Computed properties of SrCuF4 (Cmcm)

This crystal was derived from SrMgF4 (Cmcm) by replacing Mg by Hg, then replacing Hg by Ca, then replacing Ca by Cu.

How was it computed?
Structure relaxed by r2SCAN in the program VASP. Relaxed separately: PBEsol (Quantum ESPRESSO) and the machine-learned potential PET-OMat-S.

Computing times, on virtual CPUs of a shared Intel Xeon server
Method | k-points | One run
r2SCAN (VASP) | 8×8×6 | not given
PBEsol (Quantum ESPRESSO) | 8×8×6 | 7.4 min on 8 CPUs
HSE06 (VASP) | 4×4×3 | not given
PET-OMat-S | n/a | under 1 s on 1 CPU
PBEsol+DMFT (w2dynamics) | 8×6×8 | not given
One run is the wall time to compute the 12-atom cell from scratch, at fixed geometry with those k-points, plus any analysis of its bands, orbitals and charges, which differs between methods. DMFT's k-points and times are for primitive cells, which can have fewer atoms, and one run covers its bands and all the iterations of its loop.

A machine-learned potential finds that this structure, once disturbed, distorts and gains at least 37 meV per atom. The density of states is a broadened average over interpolated bands, and can be 20% or more from the value at the Fermi level itself.

Where are the atoms?
The crystal is orthorhombic (Cmcm). Its primitive cell in extended XYZ format, in Å:
12
Lattice="2.0743 -7.1914 0 2.0743 7.1914 0 0 0 5.4334" pbc="T T T"
F 0 0 2.717
F 0 0 0
F 2.074 1.396 4.075
F 2.074 -1.396 1.358
F 2.074 -4.449 2.681
F 2.074 4.449 2.753
F 2.074 4.449 5.397
F 2.074 -4.449 0.036
Cu 2.074 -5.842 4.075
Cu 2.074 5.842 1.358
Sr 2.074 -2.289 4.075
Sr 2.074 2.289 1.358

What does the calculation predict?
Formation energy (eV/atom): r2SCAN gives −2.947, PBEsol gives −2.669
Volume per atom (Å³): r2SCAN gives 13.51, PBEsol gives 13.52, PET-OMat-S gives 14.45
Bulk modulus (GPa): PET-OMat-S gives 56
Density of states within 0.4 eV of E_F (states/eV per atom): r2SCAN gives 0.32, PBEsol gives 0.32

It has no band gap in r2SCAN, and the states at the Fermi level are mainly Cu d and F p. Dynamical mean-field theory (PBEsol+DMFT in w2dynamics; U = 9.4 eV and J = 0.98 eV on Cu d; a static U of 12 eV on F p) describes the paramagnet at 600 K. Such results depend on U and J, and a gap is typically 0.6 eV off. The paramagnet is an insulator, whose states are 74% Cu d just below the gap and 95% just above. It has a gap of about 5.6 eV and unscreened d moments of up to 1.0 μB.

What is known of its stability?
At 0 K, PET-OMat-S finds it unstable, with imaginary vibration at the zone centre (down to 107i cm⁻¹).